Relaxed structures from a DFT study of K on Si's site in Si2ON2 (Cmc21)

They can include metastable forms and reference structures, such as a clean host or a free molecule. Learned potentials proposed many of the starting structures, and made any amorphous part.

A periodic cell (KN32O16Si31, charge -3), relaxed in r2SCAN:
80
Lattice="8.8846 -5.5009 0 -8.8846 -5.5009 0 0 -5.5009 -9.712" pbc="T T T"
Si -3.024 -12.917 -9.689
Si -1.541 -10.219 -9.677
O -4.554 -12.439 -9.572
Si 7.141 -10.156 -9.47
O 0.045 -9.938 -9.453
N 1.989 -11.757 -9.032
N 2.617 -9.034 -9.034
N -6.12 -8.928 -9.027
N 1.657 -6.419 -9.048
N -1.976 -11.732 -8.942
N 6.853 -11.74 -8.863
N -2.48 -8.975 -8.931
N 5.975 -8.961 -8.946
O -0.438 -15.178 -8.757
Si 1.632 -11.903 -7.354
Si -5.956 -9.135 -7.43
Si 1.505 -6.318 -7.44
Si -1.529 -11.877 -7.286
Si 2.833 -9.078 -7.331
Si -2.848 -9.122 -7.245
Si 5.918 -9.081 -7.234
Si -1.573 -6.324 -7.235
O 0.041 -12.203 -7.103
O -4.389 -9.477 -6.945
O 4.372 -9.367 -6.854
O -0.031 -6.602 -6.87
N 2.558 -13.124 -6.588
N -6.886 -10.356 -6.62
N 1.928 -10.362 -6.606
N 2.456 -7.571 -6.601
N -2.451 -13.09 -6.504
N -1.872 -10.355 -6.507
N 6.8 -10.356 -6.469
N -2.465 -7.618 -6.485
Si 2.913 -7.456 -4.965
Si 1.622 -4.741 -4.974
Si 1.659 -10.235 -4.9
Si -6.003 -7.509 -4.928
Si -1.549 -4.694 -4.866
Si -1.491 -10.179 -4.833
Si -2.848 -7.46 -4.827
Si 6.078 -7.404 -4.83
O 4.493 -7.091 -4.669
O 0.04 -4.434 -4.689
O 0.082 -9.843 -4.6
O -4.427 -7.188 -4.595
N 1.922 -11.797 -4.234
N -6.358 -9.018 -4.168
N 2.64 -8.978 -4.227
N 1.983 -6.232 -4.176
N 6.543 -8.891 -4.083
N -1.964 -6.184 -4.07
N -1.911 -11.657 -4.038
N -2.402 -8.942 -4.041
Si 3.043 -9.13 -2.529
Si 1.642 -6.373 -2.506
Si -7.155 -6.304 -2.487
Si 2.874 -3.627 -2.487
Si -2.846 -9.118 -2.376
Si -1.555 -6.36 -2.413
Si 7.424 -6.274 -2.355
Si -2.679 -3.54 -2.417
O 0.035 -6.707 -2.261
O 0.115 -11.962 -2.231
O -4.423 -9.462 -2.25
O 4.637 -9.195 -2.249
N 2.325 -10.428 -1.919
N 2.564 -7.599 -1.782
N -6.401 -7.665 -1.746
N 1.948 -4.868 -1.733
N -2.481 -7.593 -1.629
N 6.653 -7.602 -1.61
N -1.87 -4.851 -1.649
N -1.932 -10.314 -1.535
K 0.51 -9.024 -1.034
Si 2.976 -7.51 -0.069
O 4.527 -6.979 -0.022
Si 1.642 -4.738 -0.037
Si -2.824 -1.957 0
Si 2.741 -1.896 -0.04

A periodic cell (KN32O16Si31, charge -3), relaxed in r2SCAN:
80
Lattice="8.8846 -5.5009 0 -8.8846 -5.5009 0 0 -5.5009 -9.712" pbc="T T T"
Si -3.071 -12.89 -9.661
Si -1.563 -10.209 -9.653
Si -2.821 -7.438 -9.697
O -4.604 -12.427 -9.534
Si 7.101 -10.121 -9.437
O 0.027 -9.957 -9.429
N 1.99 -11.768 -9.015
N 2.585 -9.035 -9.018
N -6.079 -8.93 -9.002
N 1.607 -6.414 -9.041
N -2.017 -11.712 -8.911
N -2.488 -8.953 -8.906
N 5.939 -8.931 -8.914
N 6.804 -11.705 -8.83
O -0.516 -15.163 -8.641
Si -5.948 -9.139 -7.4
Si 1.473 -6.313 -7.425
Si -1.544 -11.859 -7.261
Si 1.62 -11.909 -7.341
Si 2.805 -9.076 -7.318
Si -2.85 -9.099 -7.217
Si 5.888 -9.052 -7.198
Si -1.601 -6.29 -7.21
O 0.026 -12.196 -7.097
O -4.386 -9.463 -6.897
O 4.341 -9.335 -6.826
O -0.061 -6.569 -6.844
N 2.54 -13.131 -6.572
N -6.885 -10.364 -6.602
N 1.918 -10.371 -6.594
N 2.415 -7.573 -6.587
N -2.464 -13.066 -6.472
N -1.875 -10.334 -6.481
N -2.473 -7.599 -6.454
N 6.753 -10.338 -6.432
Si 2.893 -7.458 -4.953
Si 1.606 -4.755 -4.957
Si 1.652 -10.239 -4.892
Si -6.014 -7.523 -4.914
Si -1.497 -10.158 -4.805
Si -2.859 -7.441 -4.799
Si 6.067 -7.379 -4.797
Si -1.568 -4.678 -4.842
O 4.474 -7.081 -4.661
O 0.026 -4.434 -4.686
O 0.082 -9.842 -4.582
O -4.444 -7.195 -4.574
N 1.91 -11.806 -4.229
N -6.371 -9.033 -4.153
N 2.639 -8.988 -4.217
N 1.948 -6.252 -4.153
N 6.564 -8.858 -4.056
N -1.924 -11.629 -3.998
N -2.401 -8.919 -4.01
N -1.989 -6.16 -4.037
Si 3.079 -9.127 -2.529
Si 1.597 -6.412 -2.482
Si -7.116 -6.307 -2.486
Si 2.851 -3.655 -2.47
Si -1.586 -6.356 -2.38
Si -2.642 -3.497 -2.392
Si -2.869 -9.093 -2.349
Si 7.445 -6.231 -2.319
O 0.147 -11.831 -2.213
O -4.44 -9.475 -2.239
O 4.669 -9.049 -2.242
O -0.006 -6.746 -2.218
N 2.512 -10.5 -1.921
N 2.516 -7.638 -1.76
N -6.447 -7.7 -1.728
N 1.928 -4.902 -1.718
N -2.55 -7.561 -1.604
N 6.731 -7.583 -1.566
N -1.887 -4.837 -1.626
N -1.941 -10.277 -1.503
K 0.638 -9.256 -0.889
Si 2.981 -7.512 -0.062
O 4.528 -6.968 -0.075
Si 1.623 -4.753 -0.022
Si 2.699 -1.899 -0.027

A periodic cell (KN32O16Si31, charge -3), relaxed in r2SCAN:
80
Lattice="8.8846 -5.5009 0 -8.8846 -5.5009 0 0 -5.5009 -9.712" pbc="T T T"
Si -3.108 -12.875 -9.673
Si -1.581 -10.204 -9.66
Si -2.813 -7.417 -9.71
O -4.641 -12.409 -9.538
Si 7.068 -10.073 -9.443
O 0.016 -9.977 -9.44
N 1.998 -11.779 -9.015
N 2.562 -9.036 -9.021
N -6.001 -8.93 -8.99
N 1.585 -6.408 -9.047
N -2.046 -11.704 -8.918
N -2.49 -8.935 -8.909
N 5.868 -8.921 -8.933
N 6.804 -11.674 -8.842
O -0.596 -15.051 -8.608
Si -5.926 -9.15 -7.387
Si 1.466 -6.321 -7.425
Si -1.549 -11.856 -7.274
Si 1.617 -11.919 -7.346
Si 2.796 -9.081 -7.324
Si -2.847 -9.094 -7.22
Si 5.876 -9.042 -7.21
Si -1.62 -6.276 -7.216
O 0.021 -12.195 -7.113
O -4.373 -9.474 -6.863
O -0.076 -6.55 -6.859
O 4.33 -9.322 -6.822
N 2.534 -13.145 -6.578
N -6.884 -10.374 -6.604
N 1.918 -10.381 -6.602
N 2.393 -7.583 -6.59
N -2.47 -13.059 -6.482
N -1.865 -10.328 -6.491
N -2.483 -7.589 -6.464
N 6.73 -10.332 -6.434
Si 2.886 -7.466 -4.958
Si 1.594 -4.769 -4.957
Si 1.649 -10.246 -4.905
Si -6.023 -7.54 -4.921
Si -1.495 -10.15 -4.814
Si -2.869 -7.437 -4.807
Si 6.062 -7.369 -4.806
Si -1.583 -4.673 -4.848
O 4.466 -7.072 -4.679
O 0.014 -4.444 -4.697
O 0.083 -9.836 -4.595
O -4.456 -7.209 -4.577
N 1.896 -11.82 -4.251
N -6.382 -9.048 -4.157
N 2.64 -9.001 -4.225
N 1.932 -6.27 -4.154
N 6.564 -8.845 -4.063
N -1.92 -11.622 -4.002
N -2.399 -8.91 -4.019
N -2.013 -6.15 -4.043
Si 3.089 -9.136 -2.539
Si 1.566 -6.441 -2.48
Si -7.087 -6.323 -2.513
Si 2.843 -3.682 -2.474
Si -2.875 -9.085 -2.359
Si -1.615 -6.347 -2.384
Si -2.638 -3.468 -2.397
O -4.444 -9.488 -2.256
O 4.67 -8.94 -2.255
Si 7.466 -6.206 -2.324
O 0.176 -11.77 -2.219
O -0.039 -6.738 -2.223
N -6.241 -5.068 -1.958
N -6.478 -7.731 -1.732
N 2.457 -7.685 -1.749
N 1.927 -4.931 -1.718
N 6.777 -7.569 -1.565
N -2.588 -7.547 -1.616
N -1.917 -4.826 -1.631
N -1.933 -10.254 -1.506
K 0.797 -9.519 -0.72
Si 2.989 -7.515 -0.074
O 4.533 -6.952 -0.131
Si 1.614 -4.767 -0.026
Si 2.674 -1.903 -0.037

A periodic cell (KN32O16Si31, charge +3, net moment 2 μB), relaxed in HSE06:
80
Lattice="8.8846 -5.5009 0 -8.8846 -5.5009 0 0 -5.5009 -9.712" pbc="T T T"
Si -2.779 -12.921 -9.696
K -4.643 -10.403 -9.67
Si 1.544 -10.236 -9.701
O 4.32 -12.716 -9.578
Si 2.948 -7.645 -9.6
O 0.002 -9.766 -9.517
O -4.372 -12.823 -9.365
N -6.832 -11.795 -8.955
N -1.966 -11.616 -8.955
N -2.35 -14.395 -8.894
N 1.815 -11.75 -8.944
N 6.771 -11.68 -8.934
N 2.567 -9.116 -8.914
N -2.519 -8.902 -8.936
N 2.453 -14.371 -8.819
Si -1.613 -11.756 -7.266
Si 2.891 -9.075 -7.251
Si -2.913 -9.004 -7.251
Si -1.622 -6.282 -7.257
Si 1.537 -6.258 -7.309
Si 1.506 -11.804 -7.25
Si 6.025 -9.03 -7.217
O -0.041 -6.599 -7.198
O -4.512 -9.312 -7.088
Si -6.109 -8.981 -7.141
O -0.061 -12.091 -6.984
O 4.463 -9.389 -7.015
N 1.885 -10.269 -6.565
N 2.514 -7.489 -6.616
N -2.541 -13.001 -6.539
N -7.016 -10.265 -6.478
N -2.009 -10.255 -6.522
N 6.951 -10.273 -6.51
N -2.559 -7.499 -6.5
N 2.393 -12.984 -6.359
Si 1.502 -9.953 -4.964
Si 2.861 -7.245 -4.952
Si -1.629 -10.109 -4.86
Si 5.958 -7.339 -4.877
Si -2.923 -7.344 -4.828
Si -1.615 -4.605 -4.834
Si 1.483 -4.595 -4.806
Si -6.054 -7.351 -4.712
O -0.049 -9.804 -4.615
O 4.41 -6.941 -4.638
O -4.491 -7.042 -4.498
O -0.068 -4.258 -4.537
N 2.47 -8.754 -4.268
N -2.008 -11.61 -4.112
N -2.531 -8.86 -4.103
N 6.315 -8.857 -4.129
N -2.009 -6.105 -4.084
N 1.884 -6.115 -4.108
N 2.116 -11.307 -3.983
N -6.483 -8.849 -4.013
N 2.149 -10.788 -2.718
Si 2.82 -9.054 -2.658
Si -2.92 -9.009 -2.46
Si 1.497 -6.369 -2.453
Si 7.228 -6.331 -2.471
Si -2.926 -3.534 -2.475
Si -1.633 -6.266 -2.427
Si 2.829 -3.635 -2.378
O -0.091 -12.219 -2.325
O 4.358 -9.364 -2.269
O -4.465 -9.382 -2.163
O -0.076 -6.585 -2.177
N -1.984 -10.292 -1.688
N 2.292 -7.734 -1.696
N -2.527 -7.535 -1.662
N 6.307 -7.54 -1.685
Si -7.56 -6.438 -1.678
N -2.052 -4.771 -1.652
N 1.975 -4.923 -1.64
N -6.456 -7.695 -1.503
O -7.781 -5.76 -0.199
Si 2.717 -7.454 -0.03
Si 6.853 -4.754 -0.038
Si -1.555 -4.609 -0.008
Si -2.974 -1.956 -0.024

A periodic cell (KN32O16Si31, charge +2, net moment 1 μB), relaxed in HSE06:
80
Lattice="8.8846 -5.5009 0 -8.8846 -5.5009 0 0 -5.5009 -9.712" pbc="T T T"
K 0.294 -13.472 -9.659
O 4.416 -12.467 -9.605
Si 1.48 -9.996 -9.63
O -0.09 -9.767 -9.633
O 0.129 -15.83 -9.476
O -4.352 -12.708 -9.482
N -2.307 -14.487 -8.976
N -1.894 -11.716 -8.978
N -2.619 -8.975 -8.971
N 6.848 -11.758 -8.928
N 1.996 -11.499 -8.926
N 2.357 -8.728 -8.888
N -6.016 -10.233 -8.842
N -6.474 -11.377 -8.724
Si -1.531 -11.85 -7.29
Si 1.664 -11.81 -7.256
Si -2.862 -9.127 -7.273
Si 6.092 -9.117 -7.33
Si 2.902 -9.031 -7.254
Si -1.593 -6.387 -7.298
O 4.48 -9.361 -7.205
Si -5.994 -9.276 -7.181
O 0.002 -6.76 -7.156
O 0.075 -12.152 -7.145
Si 1.53 -6.324 -7.148
O -4.426 -9.501 -6.961
N 2.514 -13.172 -6.609
N -2.438 -13.111 -6.547
N -1.904 -10.351 -6.548
N 6.952 -10.376 -6.526
N 2.044 -10.322 -6.492
N -2.491 -7.63 -6.521
N 2.515 -7.544 -6.474
N 1.836 -4.829 -6.4
Si -1.529 -10.217 -4.868
Si -6.013 -7.472 -4.878
Si -2.865 -7.493 -4.856
Si 6.021 -7.442 -4.883
Si 1.614 -10.168 -4.822
Si 2.905 -7.405 -4.812
Si -1.637 -4.702 -4.847
Si 1.481 -4.651 -4.757
O 0.036 -9.863 -4.652
O -4.447 -7.195 -4.633
O 4.463 -7.037 -4.618
O -0.077 -4.354 -4.492
N -1.905 -11.732 -4.136
N 1.951 -11.726 -4.137
N -2.46 -8.989 -4.102
N 6.286 -8.975 -4.124
N 2.522 -8.905 -4.075
N -1.978 -6.224 -4.11
N 1.924 -6.169 -4.081
N -6.424 -8.945 -4.028
Si -7.392 -6.398 -2.468
Si 7.326 -6.413 -2.463
Si 1.512 -6.335 -2.475
Si -2.765 -9.153 -2.425
Si 2.819 -9.071 -2.383
Si -1.647 -6.319 -2.447
Si -2.961 -3.595 -2.449
Si 2.976 -3.569 -2.396
O -0.02 -1.39 -2.257
O -4.362 -9.395 -2.154
O 4.367 -9.378 -2.102
O -0.037 -6.474 -2.146
N 1.744 -10.305 -1.948
N -1.889 -10.415 -1.686
N -2.388 -7.645 -1.667
N 6.352 -7.611 -1.698
N 2.423 -7.533 -1.657
N -2.085 -4.857 -1.686
N -6.39 -7.578 -1.645
N 2.238 -4.972 -1.486
Si 3.035 -6.492 -0.468
Si -2.774 -7.51 -0.006
Si 7.463 -4.851 -0.006
Si -1.678 -4.682 -0.039
Si -2.893 -1.95 -0.034
Si 2.971 -1.867 -0.028

A periodic cell (KN32O16Si31, charge +1), relaxed in HSE06:
80
Lattice="8.8846 -5.5009 0 -8.8846 -5.5009 0 0 -5.5009 -9.712" pbc="T T T"
Si -2.785 -12.993 -9.7
Si 1.487 -9.999 -9.675
O 4.363 -12.559 -9.617
Si 7.389 -10.368 -9.581
O -0.085 -9.747 -9.629
O -4.356 -12.639 -9.495
O -0.032 -15.864 -9.016
N -1.873 -11.722 -8.966
N 1.967 -11.524 -8.985
N -2.402 -14.479 -8.949
N 6.727 -11.784 -8.875
N -2.623 -9.002 -8.944
N 2.382 -8.731 -8.945
N -6.504 -11.368 -8.751
N -5.978 -10.248 -8.841
Si -1.507 -11.862 -7.281
Si 1.665 -11.818 -7.302
Si 6.053 -9.096 -7.291
Si 2.864 -8.995 -7.286
Si -1.633 -6.391 -7.269
Si -5.996 -9.283 -7.202
Si -2.871 -9.149 -7.245
Si 1.447 -6.28 -7.206
O 0.088 -12.177 -7.141
O 4.444 -9.307 -7.15
O -0.055 -6.808 -7.079
O -4.432 -9.539 -6.933
N 2.55 -13.163 -6.655
N 2.014 -10.31 -6.558
N -2.418 -13.104 -6.517
N -1.897 -10.366 -6.526
N 6.888 -10.382 -6.498
N -2.515 -7.651 -6.49
N 2.477 -7.497 -6.536
N 1.786 -4.799 -6.44
Si 1.634 -10.173 -4.862
Si -6.021 -7.475 -4.909
Si 2.899 -7.398 -4.872
Si 6.026 -7.413 -4.858
Si -1.509 -10.214 -4.847
Si -2.871 -7.505 -4.827
Si -1.655 -4.695 -4.834
Si 1.469 -4.645 -4.79
O 0.054 -9.854 -4.663
O 4.459 -7.005 -4.667
O -4.452 -7.225 -4.612
O -0.09 -4.357 -4.501
N 1.943 -11.738 -4.206
N 2.559 -8.905 -4.153
N -1.908 -11.709 -4.081
N -6.412 -8.959 -4.067
N -2.425 -8.986 -4.06
N 6.303 -8.947 -4.107
N -2.005 -6.214 -4.09
N 1.908 -6.167 -4.138
Si -7.322 -6.27 -2.48
Si 1.523 -6.321 -2.526
Si -2.74 -9.162 -2.382
Si 2.804 -9.135 -2.434
Si 7.384 -6.397 -2.411
Si -1.644 -6.314 -2.436
Si -2.946 -3.576 -2.435
Si 2.989 -3.551 -2.428
O 0.042 -1.336 -2.26
O -4.347 -9.412 -2.163
O -0.029 -6.466 -2.18
O 4.387 -9.329 -2.134
N 1.812 -10.283 -1.847
N 2.454 -7.516 -1.757
N -6.351 -7.553 -1.697
N 6.399 -7.606 -1.662
N -2.08 -4.854 -1.671
N -1.832 -10.396 -1.601
N -2.373 -7.642 -1.644
N 2.226 -4.953 -1.534
Si 3.013 -6.533 -0.517
K 0.372 -8.231 -0.248
Si -5.913 -7.338 -0.075
Si -1.666 -4.687 -0.024
Si -2.933 -1.99 -0.016

A periodic cell (KN32O16Si31, net moment 1 μB), relaxed in HSE06:
80
Lattice="8.8846 -5.5009 0 -8.8846 -5.5009 0 0 -5.5009 -9.712" pbc="T T T"
Si 1.508 -10.154 -9.651
Si 2.872 -12.78 -9.64
K -4.613 -10.522 -9.622
Si 2.848 -7.506 -9.599
O -4.359 -13.013 -9.5
O 4.472 -12.464 -9.457
O -0.08 -9.846 -9.532
N 7.142 -11.68 -9.071
N -2.118 -14.488 -9.007
N -2.028 -11.675 -9
N -2.539 -8.891 -8.992
N 1.887 -11.636 -8.863
N 2.417 -8.989 -8.854
N 2.665 -14.265 -8.835
N -6.707 -11.725 -8.846
Si 6.1 -9.132 -7.383
Si -1.631 -11.824 -7.32
Si -2.878 -9.019 -7.303
Si -1.472 -6.32 -7.344
Si 1.672 -6.319 -7.299
Si 1.535 -11.784 -7.187
O 4.503 -9.435 -7.205
Si 2.894 -9.09 -7.212
Si -6.069 -9.014 -7.152
O -0.056 -12.083 -7.037
O -4.461 -9.31 -7.04
O 0.073 -6.63 -7.038
N -2.54 -13.101 -6.594
N -2.022 -10.318 -6.58
N 6.979 -10.342 -6.558
N -2.477 -7.522 -6.576
N -6.938 -10.297 -6.454
N 2.388 -13.034 -6.386
N 1.99 -10.321 -6.395
N 2.498 -7.602 -6.429
Si -1.656 -10.207 -4.904
Si 5.917 -7.477 -4.924
Si -2.909 -7.41 -4.902
Si -1.615 -4.679 -4.871
Si 1.501 -10.154 -4.751
Si 2.783 -7.41 -4.77
Si 1.524 -4.63 -4.803
Si -6.077 -7.358 -4.732
O -0.093 -9.907 -4.648
O -4.476 -7.069 -4.619
O 4.376 -7.141 -4.565
O -0.061 -4.309 -4.576
N -2.025 -11.739 -4.191
N -2.58 -8.949 -4.177
N 6.24 -8.991 -4.137
N -1.974 -6.193 -4.126
N -6.462 -8.879 -4.018
N 2.294 -8.857 -3.968
N 1.907 -6.124 -4.027
N 1.924 -11.615 -3.913
Si -2.91 -9.11 -2.497
Si 7.199 -6.419 -2.525
Si -1.645 -6.311 -2.454
Si -3.108 -3.6 -2.473
Si 1.512 -6.247 -2.367
Si 2.83 -3.528 -2.361
Si 2.537 -9.035 -2.283
Si -7.502 -6.349 -2.273
O -4.477 -9.379 -2.195
O 4.168 -9.424 -2.167
O -0.154 -1.364 -2.201
O -0.072 -6.497 -2.142
N -1.982 -10.385 -1.803
N -2.463 -7.628 -1.728
N 6.212 -7.594 -1.738
N -2.168 -4.835 -1.685
N 1.337 -10.213 -1.634
N -6.435 -7.53 -1.579
N 2.373 -7.501 -1.557
N 1.93 -4.776 -1.596
O 0.392 -9.853 -0.543
Si -1.267 -10.212 -0.248
Si -2.758 -7.564 -0.045
Si -1.636 -4.659 -0.049
Si -2.849 -1.846 -0.042

A periodic cell (KN32O16Si31, charge -1, net moment 2 μB), relaxed in HSE06:
80
Lattice="8.8846 -5.5009 0 -8.8846 -5.5009 0 0 -5.5009 -9.712" pbc="T T T"
Si -2.859 -12.981 -9.69
Si -1.576 -10.22 -9.69
Si -2.884 -7.508 -9.703
O 4.497 -12.456 -9.624
O -4.408 -12.558 -9.511
Si 7.326 -10.336 -9.535
O 0.005 -9.874 -9.497
N 2.68 -14.393 -9.011
N 1.968 -11.681 -8.994
N 2.544 -8.94 -8.991
N 1.808 -6.459 -8.977
O -0.144 -15.676 -8.905
N -1.888 -11.757 -8.943
N -2.552 -9.026 -8.934
N 6.318 -8.997 -8.945
N -2.041 -6.331 -8.867
Si -5.991 -9.084 -7.394
Si -1.528 -11.873 -7.259
Si 1.634 -11.828 -7.307
Si 6.004 -9.113 -7.261
Si 2.856 -9.032 -7.293
Si 1.483 -6.278 -7.326
Si -2.893 -9.142 -7.242
Si -1.577 -6.384 -7.241
O 0.054 -12.165 -7.068
O 4.421 -9.343 -7.001
O -4.444 -9.463 -6.948
O -0.028 -6.701 -6.893
N 2.544 -13.065 -6.552
N -6.948 -10.295 -6.585
N 1.958 -10.304 -6.553
N 2.464 -7.534 -6.552
N -2.426 -13.122 -6.501
N -1.934 -10.378 -6.501
N 6.855 -10.388 -6.489
N -2.48 -7.651 -6.478
Si 1.608 -10.175 -4.871
Si -5.985 -7.436 -4.89
Si 2.889 -7.405 -4.906
Si -1.573 -4.711 -4.855
Si 1.588 -4.659 -4.92
Si -1.542 -10.217 -4.832
Si -2.85 -7.487 -4.821
Si 6.048 -7.452 -4.837
O 4.473 -7.117 -4.652
O 0.029 -9.881 -4.622
O -4.416 -7.153 -4.573
O 0.004 -4.383 -4.644
N -1.928 -11.713 -4.054
N 1.97 -11.695 -4.138
N 6.411 -8.964 -4.079
N -6.377 -8.934 -4.126
N 2.521 -8.91 -4.133
N -1.949 -6.216 -4.083
N 2.003 -6.146 -4.142
N -2.436 -8.979 -4.043
Si -7.295 -6.349 -2.452
Si 1.645 -6.27 -2.482
Si 2.93 -3.567 -2.467
Si -2.79 -9.157 -2.367
Si 2.895 -9.034 -2.444
Si 7.366 -6.382 -2.381
Si -1.559 -6.347 -2.431
Si -2.852 -3.614 -2.414
O 0.047 -6.57 -2.262
O -4.387 -9.418 -2.185
O 4.454 -9.392 -2.183
O -8.84 -6.772 -2.234
N 1.829 -10.247 -1.908
N -6.292 -7.545 -1.731
N 2.533 -7.514 -1.714
N 1.979 -4.776 -1.696
N -1.866 -10.387 -1.575
N -2.384 -7.636 -1.631
N 6.46 -7.644 -1.644
N -1.971 -4.878 -1.645
K 0.269 -8.215 -0.347
Si 2.921 -1.931 -0.053
Si 2.966 -7.44 -0.009
Si 1.595 -4.67 -0.021

A periodic cell (KN32O16Si31, charge -2, net moment 1 μB), relaxed in HSE06:
80
Lattice="8.8846 -5.5009 0 -8.8846 -5.5009 0 0 -5.5009 -9.712" pbc="T T T"
Si -2.876 -12.973 -9.686
O 4.504 -12.429 -9.651
Si -1.571 -10.221 -9.688
Si -2.886 -7.506 -9.705
O -4.422 -12.53 -9.521
Si 7.291 -10.32 -9.5
O 0.009 -9.873 -9.496
N 2.73 -14.368 -8.979
N 1.97 -11.682 -9.003
N 2.552 -8.936 -9.004
N 1.78 -6.467 -8.979
N -1.893 -11.756 -8.94
N -2.55 -9.025 -8.931
N 6.255 -8.998 -8.942
N -2.038 -6.337 -8.861
O -0.229 -15.622 -8.767
Si -5.963 -9.061 -7.381
Si -1.514 -11.876 -7.261
Si 1.643 -11.833 -7.313
Si 2.848 -9.024 -7.302
Si 1.495 -6.262 -7.326
Si -2.874 -9.136 -7.233
Si 5.99 -9.105 -7.248
Si -1.561 -6.368 -7.238
O 0.062 -12.173 -7.07
O 4.412 -9.332 -6.977
O -4.418 -9.45 -6.908
O -0.015 -6.678 -6.869
N -6.922 -10.288 -6.585
N 1.954 -10.3 -6.57
N 2.476 -7.519 -6.565
N -2.416 -13.118 -6.495
N 2.563 -13.056 -6.547
N -1.915 -10.378 -6.5
N 6.831 -10.389 -6.475
N -2.451 -7.648 -6.468
Si 1.637 -10.182 -4.866
Si -5.984 -7.442 -4.886
Si 2.907 -7.417 -4.911
Si -1.566 -4.707 -4.851
Si 1.605 -4.671 -4.922
Si -1.514 -10.214 -4.829
Si -2.837 -7.485 -4.813
Si 6.061 -7.439 -4.828
O 4.49 -7.088 -4.668
O 0.015 -4.391 -4.661
O 0.05 -9.872 -4.632
O -4.404 -7.169 -4.575
N 1.97 -11.718 -4.173
N 2.567 -8.918 -4.165
N -6.357 -8.954 -4.135
N 6.433 -8.951 -4.077
N -1.941 -6.209 -4.072
N 2.006 -6.161 -4.145
N -1.916 -11.701 -4.043
N -2.411 -8.976 -4.035
Si -7.263 -6.267 -2.455
Si 1.666 -6.293 -2.478
Si 2.93 -3.563 -2.469
Si -2.784 -9.159 -2.36
Si 2.861 -9.117 -2.44
Si 7.403 -6.384 -2.369
Si -1.546 -6.347 -2.419
Si -2.851 -3.607 -2.415
O -8.816 -6.777 -2.253
O 0.057 -6.578 -2.251
O -4.379 -9.427 -2.193
O 4.468 -9.382 -2.207
N 1.88 -10.281 -1.853
N -6.293 -7.551 -1.749
N 2.55 -7.535 -1.727
N 1.988 -4.788 -1.702
N -1.85 -10.382 -1.556
N -2.384 -7.635 -1.624
N 6.481 -7.643 -1.638
N -1.963 -4.874 -1.643
K 0.366 -8.48 -0.582
Si 2.902 -1.911 -0.08
Si 2.973 -7.444 -0.019
Si 1.603 -4.672 -0.028

A periodic cell (KN32O16Si31, charge -3), relaxed in HSE06:
80
Lattice="8.8846 -5.5009 0 -8.8846 -5.5009 0 0 -5.5009 -9.712" pbc="T T T"
Si -2.952 -12.953 -9.686
O 4.507 -12.399 -9.668
Si -1.574 -10.217 -9.683
Si -2.885 -7.487 -9.707
O -4.476 -12.495 -9.536
Si 7.214 -10.261 -9.479
O 0.008 -9.887 -9.488
N 2.767 -14.357 -8.994
N 1.948 -11.702 -9.007
N 2.596 -8.989 -9.006
N 6.114 -8.99 -8.952
N 1.78 -6.339 -9.016
N -1.924 -11.752 -8.943
N -2.544 -9.005 -8.931
N -2.028 -6.318 -8.873
O -0.376 -15.453 -8.674
Si -5.968 -9.08 -7.396
Si 1.53 -6.266 -7.425
Si -1.53 -11.875 -7.27
Si 1.632 -11.842 -7.315
Si 2.833 -9.033 -7.306
Si -2.866 -9.117 -7.232
Si 5.95 -9.099 -7.244
Si -1.53 -6.325 -7.249
O 0.045 -12.169 -7.073
O -4.41 -9.426 -6.907
O 4.389 -9.339 -6.912
O 0.003 -6.622 -6.873
N 2.548 -13.07 -6.554
N -6.904 -10.298 -6.586
N 1.937 -10.314 -6.562
N 2.471 -7.528 -6.573
N -2.436 -13.11 -6.497
N -1.912 -10.369 -6.504
N 6.797 -10.379 -6.461
N -2.426 -7.627 -6.483
Si 1.644 -10.188 -4.852
Si -5.997 -7.453 -4.894
Si 2.899 -7.409 -4.937
Si -1.575 -4.695 -4.851
Si 1.603 -4.676 -4.941
Si -1.514 -10.198 -4.831
Si -2.835 -7.471 -4.832
Si 6.052 -7.42 -4.83
O 4.483 -7.064 -4.664
O 0.008 -4.389 -4.667
O 0.051 -9.861 -4.632
O -4.407 -7.177 -4.599
N 1.961 -11.734 -4.174
N 2.593 -8.911 -4.189
N 1.991 -6.165 -4.151
N -6.371 -8.955 -4.128
N 6.433 -8.931 -4.073
N -1.955 -6.197 -4.066
N -1.924 -11.682 -4.043
N -2.411 -8.958 -4.036
Si 2.862 -9.1 -2.467
Si 1.659 -6.288 -2.484
Si 2.901 -3.544 -2.452
Si -2.808 -9.141 -2.364
Si 7.393 -6.356 -2.364
Si -7.265 -6.262 -2.44
Si -1.556 -6.342 -2.413
Si -2.851 -3.595 -2.412
O -8.831 -6.75 -2.253
O -4.399 -9.42 -2.214
O 4.468 -9.37 -2.211
O 0.047 -6.587 -2.249
N 1.842 -10.239 -1.934
N -6.326 -7.548 -1.724
N 2.564 -7.521 -1.74
N 1.965 -4.788 -1.702
N -2.411 -7.621 -1.622
N 6.479 -7.627 -1.641
N -1.959 -4.861 -1.641
N -1.874 -10.358 -1.546
K 0.407 -8.555 -0.624
Si 2.976 -7.432 -0.026
Si 1.616 -4.675 -0.015
Si 2.799 -1.864 -0.007
